Relaxed structures: SrAg8Ga4

In SrAg8Ga4, one Ag atom in 16 (10-fold site) was replaced by Li, Cu or In. All runs used one cell of 26 atoms, in which the atoms and the lattice relaxed.

SrAg8Ga4 (P-1), relaxed in r2SCAN:
{"group": "P-1", "cell": {"a": 5.295, "b": 7.187, "c": 7.188, "alpha": 82.41, "beta": 68.62, "gamma": 68.63}, "sites": [["Ag", "2i", 0.0001, 0.3514, 0.6486], ["Ag", "2i", 0.2811, 0.2211, 0.2211], ["Ag", "2i", 0.3471, 0.6486, 0.6486], ["Ag", "2i", 0.4999, 0.7795, 0.2205], ["Ga", "1b", 0, 0, 0.5], ["Ga", "1c", 0, 0.5, 0], ["Ga", "1e", 0.5, 0.5, 0], ["Ga", "1f", 0.5, 0, 0.5], ["Sr", "1a", 0, 0, 0]]}

SrAg8Ga4 (P-1), relaxed in PBEsol:
{"group": "P-1", "cell": {"a": 5.256, "b": 7.105, "c": 7.106, "alpha": 82.37, "beta": 68.59, "gamma": 68.61}, "sites": [["Ag", "2i", 0.0001, 0.3514, 0.6486], ["Ag", "2i", 0.2822, 0.2204, 0.2204], ["Ag", "2i", 0.3465, 0.6485, 0.6485], ["Ag", "2i", 0.5, 0.78, 0.22], ["Ga", "1b", 0, 0, 0.5], ["Ga", "1c", 0, 0.5, 0], ["Ga", "1e", 0.5, 0.5, 0], ["Ga", "1f", 0.5, 0, 0.5], ["Sr", "1a", 0, 0, 0]]}

SrAg8Ga4 (started in P-1), relaxed in HISS:
{"group": "C2/m", "cell": {"a": 10.896, "b": 9.529, "c": 5.317, "beta": 119.12}, "sites": [["Ag", "4g", 0, 0.3505, 0], ["Ag", "4h", 0, 0.2211, 0.5], ["Ag", "4i", 0.1495, 0.5, 0.6511], ["Ag", "4i", 0.2217, 0, 0.7208], ["Ga", "4e", 0.25, 0.25, 0], ["Ga", "4f", 0.25, 0.25, 0.5], ["Sr", "2a", 0, 0, 0]]}

SrAg8Ga4 (started in P-1), relaxed in HSE06:
{"group": "C2/m", "cell": {"a": 10.905, "b": 9.541, "c": 5.337, "beta": 119.07}, "sites": [["Ag", "4g", 0, 0.3507, 0], ["Ag", "4h", 0, 0.2207, 0.5], ["Ag", "4i", 0.1493, 0.5, 0.6523], ["Ag", "4i", 0.2214, 0, 0.7198], ["Ga", "4e", 0.25, 0.25, 0], ["Ga", "4f", 0.25, 0.25, 0.5], ["Sr", "2a", 0, 0, 0]]}

Li substituting for Ag (10-fold site) in SrAg8Ga4 (P-1), 1 in 16, relaxed in r2SCAN:
26
Lattice="4.7132 -4.7393 -2.6338 -4.7133 -4.7393 2.6337 -4.7215 -4.7394 -7.9182" pbc="T T T"
Ga -2.352 -11.826 -9.232
Ga -2.35 -7.134 -9.235
Ag -4.677 -10.879 -7.916
Li -2.157 -9.479 -7.915
Ag -4.677 -8.078 -7.916
Ag -0.029 -7.412 -7.913
Ga -2.363 -11.825 -6.604
Ga -2.364 -7.13 -6.607
Ga 2.329 -7.106 -6.596
Ag -3.28 -9.479 -5.36
Ag -6.089 -9.479 -5.273
Ag -4.742 -6.806 -5.279
Ag -0.022 -6.144 -5.276
Ag -2.66 -4.739 -5.304
Ga -2.383 -7.114 -3.965
Ga 2.341 -7.109 -3.948
Ag -1.383 -4.739 -2.665
Ag -2.118 -9.478 -2.633
Ag -4.735 -8.074 -2.642
Ag -0.013 -7.394 -2.636
Sr -4.705 -4.739 -2.623
Ag 1.426 -4.74 -2.54
Ga -2.374 -7.106 -1.318
Ag -4.726 -6.823 -0.002
Ag -2.587 -4.739 0.016
Sr -4.703 -4.739 2.615

Li substituting for Ag (10-fold site) in SrAg8Ga4 (P-1), 1 in 16, relaxed in PBEsol:
26
Lattice="4.6545 -4.6859 -2.6035 -4.6545 -4.6859 2.6034 -4.6861 -4.6859 -7.869" pbc="T T T"
Ga -2.347 -11.698 -9.167
Ga -2.346 -7.047 -9.168
Ag -4.641 -10.757 -7.865
Li -2.135 -9.372 -7.854
Ag -4.641 -7.986 -7.865
Ag -0.047 -7.333 -7.854
Ga -2.353 -11.697 -6.561
Ga -2.353 -7.046 -6.562
Ga 2.289 -7.025 -6.542
Ag -6.031 -9.372 -5.259
Ag -3.256 -9.372 -5.315
Ag -4.702 -6.724 -5.25
Ag -2.648 -4.686 -5.273
Ag -0.034 -6.075 -5.237
Ga -2.366 -7.033 -3.94
Ga 2.306 -7.028 -3.913
Ag -1.374 -4.686 -2.661
Ag -2.096 -9.372 -2.612
Ag -4.688 -7.983 -2.633
Ag -0.018 -7.316 -2.616
Sr -4.658 -4.686 -2.613
Ag 1.4 -4.686 -2.507
Ga -2.349 -7.028 -1.311
Ag -4.672 -6.741 -0.012
Ag -2.564 -4.686 -0.001
Sr -4.644 -4.686 2.585

Li substituting for Ag (10-fold site) in SrAg8Ga4 (P-1), 1 in 16, relaxed in HSE06:
26
Lattice="4.752 -4.7776 -2.66 -4.752 -4.7775 2.6597 -4.7464 -4.7778 -7.9716" pbc="T T T"
Ga -2.362 -11.929 -9.294
Ga -2.36 -7.184 -9.299
Ag -4.702 -10.973 -7.969
Li -2.169 -9.555 -7.975
Ag -4.702 -8.137 -7.968
Ag -0.021 -7.477 -7.975
Ga -2.375 -7.184 -6.652
Ga -2.373 -11.924 -6.648
Ga 2.352 -7.168 -6.645
Ag -3.292 -9.555 -5.402
Ag -6.133 -9.555 -5.303
Ag -4.773 -6.856 -5.315
Ag -0.013 -6.202 -5.32
Ag -2.664 -4.778 -5.335
Ga -2.398 -7.168 -3.99
Ga 2.369 -7.162 -3.976
Ag -2.132 -9.555 -2.656
Ag -4.765 -8.131 -2.66
Ag -0.008 -7.448 -2.658
Ag -1.393 -4.778 -2.672
Sr -4.737 -4.778 -2.636
Ag 1.45 -4.778 -2.572
Ga -2.386 -7.168 -1.321
Ag -4.76 -6.885 0.002
Ag -2.608 -4.778 0.017
Sr -4.74 -4.777 2.639

Cu substituting for Ag (10-fold site) in SrAg8Ga4 (P-1), 1 in 16, relaxed in r2SCAN:
26
Lattice="4.7131 -4.687 -2.6153 -4.7131 -4.687 2.6153 -4.7657 -4.687 -7.9442" pbc="T T T"
Ga -2.391 -11.639 -9.239
Ga -2.392 -7.108 -9.237
Ag -4.746 -10.761 -7.926
Cu -2.192 -9.374 -7.916
Ag -4.746 -7.986 -7.926
Ag -0.053 -7.378 -7.924
Sr -4.764 -4.687 -7.942
Ga -2.394 -11.628 -6.624
Ga -2.393 -7.121 -6.623
Ga 2.315 -7.035 -6.592
Ag -6.142 -9.374 -5.344
Ag -3.336 -9.374 -5.333
Sr -0.036 -9.374 -5.283
Ag -4.766 -6.683 -5.309
Ag -0.033 -6.088 -5.302
Ag -2.639 -4.687 -5.339
Ga -2.399 -7.025 -3.976
Ag -4.746 -7.973 -2.687
Ag -1.415 -4.687 -2.683
Ag -2.125 -9.374 -2.633
Ag -0.014 -7.308 -2.639
Ag 1.409 -4.687 -2.521
Ga -2.368 -7.023 -1.324
Ga -2.369 -2.351 -1.325
Ag -4.727 -6.753 -0.023
Ag -2.625 -4.687 -0.003

Cu substituting for Ag (10-fold site) in SrAg8Ga4 (P-1), 1 in 16, relaxed in PBEsol:
26
Lattice="4.6565 -4.6341 -2.592 -4.6564 -4.6342 2.5921 -4.7191 -4.634 -7.8929" pbc="T T T"
Ga -2.374 -11.515 -9.177
Ga -2.373 -7.021 -9.178
Ag -4.698 -10.641 -7.873
Cu -2.162 -9.268 -7.86
Ag -4.698 -7.895 -7.874
Ag -0.063 -7.302 -7.867
Sr -4.716 -4.634 -7.891
Ga -2.375 -11.504 -6.578
Ga -2.375 -7.032 -6.579
Ga 2.281 -6.957 -6.542
Ag -6.076 -9.268 -5.316
Ag -3.304 -9.268 -5.291
Ag -4.72 -6.6 -5.276
Ag -0.038 -6.02 -5.264
Ag -2.618 -4.634 -5.306
Sr -0.04 -9.268 -5.245
Ga -2.375 -6.946 -3.951
Ag -4.695 -7.882 -2.672
Ag -1.399 -4.634 -2.671
Ag -2.096 -9.268 -2.614
Ag -0.017 -7.232 -2.618
Ag 1.388 -4.634 -2.502
Ga -2.346 -6.943 -1.32
Ga -2.345 -2.325 -1.319
Ag -4.674 -6.671 -0.026
Ag -2.599 -4.634 -0.009

Cu substituting for Ag (10-fold site) in SrAg8Ga4 (P-1), 1 in 16, relaxed in HSE06:
26
Lattice="4.7518 -4.7277 -2.6453 -4.7518 -4.7277 2.6453 -4.7835 -4.7277 -7.9968" pbc="T T T"
Ga -2.39 -11.748 -9.309
Ga -2.391 -7.162 -9.308
Ag -4.764 -10.861 -7.981
Cu -2.184 -9.455 -7.978
Ag -4.764 -8.049 -7.981
Ag -0.037 -7.432 -7.985
Sr -4.781 -4.728 -7.993
Ga -2.4 -11.743 -6.673
Ga -2.399 -7.169 -6.672
Ga 2.345 -7.094 -6.65
Ag -6.18 -9.455 -5.362
Ag -3.337 -9.456 -5.377
Ag -2.647 -4.728 -5.363
Sr -0.025 -9.455 -5.324
Ag -4.789 -6.751 -5.34
Ag -0.023 -6.147 -5.339
Ga -2.408 -7.089 -4.003
Ag -2.135 -9.456 -2.654
Ag -4.775 -8.037 -2.693
Ag -0.01 -7.371 -2.657
Ag -1.426 -4.728 -2.687
Ag 1.433 -4.728 -2.561
Ga -2.387 -7.085 -1.331
Ga -2.388 -2.371 -1.333
Ag -4.762 -6.812 -0.012
Ag -2.64 -4.728 0.004

In substituting for Ag (10-fold site) in SrAg8Ga4 (P-1), 1 in 16, relaxed in r2SCAN:
26
Lattice="4.714 -4.7725 -2.6437 -4.714 -4.7726 2.6436 -4.7643 -4.7725 -8.0273" pbc="T T T"
In -2.119 -9.545 -7.998
Ag -0.051 -7.42 -7.991
Ga -2.416 -7.053 -6.655
Ga 2.325 -7.146 -6.642
Ag -6.134 -9.545 -5.389
Ag -3.324 -9.545 -5.307
Ag -4.765 -6.898 -5.348
Ag -0.038 -6.192 -5.33
Ag -2.703 -4.773 -5.308
Ga -7.13 -7.265 -4.011
Ga -2.389 -7.172 -3.999
Ga 2.351 -7.145 -4.006
Ag -2.11 -9.545 -2.653
Ag -4.752 -8.125 -2.686
Ag -0.011 -7.43 -2.677
Sr -4.728 -4.773 -2.651
Ag -1.405 -4.773 -2.73
Ag 1.41 -4.773 -2.622
Ga -2.363 -7.173 -1.362
Ag -2.616 -4.773 -0.089
Ag -4.725 -6.888 -0.034
Ag 0.007 -6.2 -0.006
Ag 0.007 -3.345 -0.006
Ga -2.363 -7.059 1.286
Ga -2.363 -2.486 1.286
Sr -4.691 -4.773 2.605

In substituting for Ag (10-fold site) in SrAg8Ga4 (P-1), 1 in 16, relaxed in PBEsol:
26
Lattice="4.6514 -4.7289 -2.6007 -4.6513 -4.7289 2.6007 -4.7404 -4.7289 -7.9672" pbc="T T T"
In -2.106 -9.458 -7.911
Ag -0.08 -7.349 -7.916
Ga -2.413 -6.97 -6.611
Ag -6.08 -9.458 -5.385
Ag -4.731 -6.838 -5.315
Ag -0.056 -6.132 -5.277
Ag -2.704 -4.729 -5.27
Ag -3.301 -9.458 -5.25
Ga -2.377 -11.807 -3.973
Ga -7.064 -7.216 -4.01
Ga -2.377 -7.109 -3.973
Ga 2.306 -7.075 -3.953
Ag -4.708 -8.055 -2.676
Ag -0.025 -7.369 -2.653
Ag -1.391 -4.729 -2.732
Ag -2.089 -9.458 -2.622
Sr -4.682 -4.729 -2.642
Ag 1.387 -4.729 -2.556
Ga -2.346 -7.112 -1.353
Ag -4.676 -6.818 -0.052
Ag -2.594 -4.729 -0.113
Ag 0.008 -6.141 -0.01
Ag 0.008 -3.317 -0.01
Ga -2.339 -6.985 1.272
Ga -2.339 -2.473 1.272
Sr -4.63 -4.729 2.563

In substituting for Ag (10-fold site) in SrAg8Ga4 (P-1), 1 in 16, relaxed in HISS:
26
Lattice="4.7497 -4.7876 -2.6799 -4.7497 -4.7876 2.6799 -4.7546 -4.7876 -8.0556" pbc="T T T"
Ag -4.742 -11.018 -8.058
In -2.093 -9.575 -8.06
Ag -4.742 -8.132 -8.058
Ag -0.021 -7.448 -8.041
Ga 2.359 -7.173 -6.684
Ga -2.399 -7.096 -6.67
Ag -6.153 -9.575 -5.36
Ag -3.306 -9.575 -5.38
Ag -4.771 -6.915 -5.361
Ag -0.018 -6.225 -5.365
Ag -2.689 -4.788 -5.324
Ga -7.149 -7.267 -3.99
Ga -2.39 -7.19 -4.005
Ga 2.386 -7.165 -4.04
Ag -2.124 -9.575 -2.681
Ag -4.768 -8.138 -2.685
Ag 0.001 -7.447 -2.693
Ag -1.418 -4.788 -2.714
Ag 1.439 -4.788 -2.67
Sr -4.742 -4.788 -2.646
Ga -2.364 -7.198 -1.36
Ag -2.616 -4.788 -0.063
Ag -4.748 -6.915 -0.014
Ga -2.381 -7.086 1.303
Ga -2.381 -2.489 1.303
Sr -4.727 -4.788 2.638

In substituting for Ag (10-fold site) in SrAg8Ga4 (P-1), 1 in 16, relaxed in HSE06:
26
Lattice="4.7571 -4.8013 -2.6879 -4.757 -4.8013 2.6879 -4.762 -4.8013 -8.0799" pbc="T T T"
Ag -4.751 -11.048 -8.083
In -2.093 -9.603 -8.086
Ag -4.751 -8.157 -8.083
Ag -0.021 -7.468 -8.064
Ga 2.363 -7.193 -6.706
Ga -2.405 -7.107 -6.695
Ag -6.159 -9.603 -5.377
Ag -3.31 -9.603 -5.394
Ag -4.778 -6.935 -5.376
Ag -0.018 -6.241 -5.379
Ag -2.698 -4.801 -5.337
Ga -7.162 -7.297 -4.007
Ga -2.394 -7.211 -4.018
Ga 2.39 -7.184 -4.049
Ag -2.122 -9.603 -2.689
Ag -4.775 -8.163 -2.691
Ag 0.001 -7.471 -2.702
Sr -4.749 -4.801 -2.655
Ag -1.416 -4.801 -2.723
Ag 1.44 -4.801 -2.682
Ga -2.367 -7.22 -1.361
Ag -2.626 -4.801 -0.066
Ag -4.756 -6.933 -0.014
Ga -2.386 -7.097 1.311
Ga -2.386 -2.505 1.311
Sr -4.734 -4.801 2.646
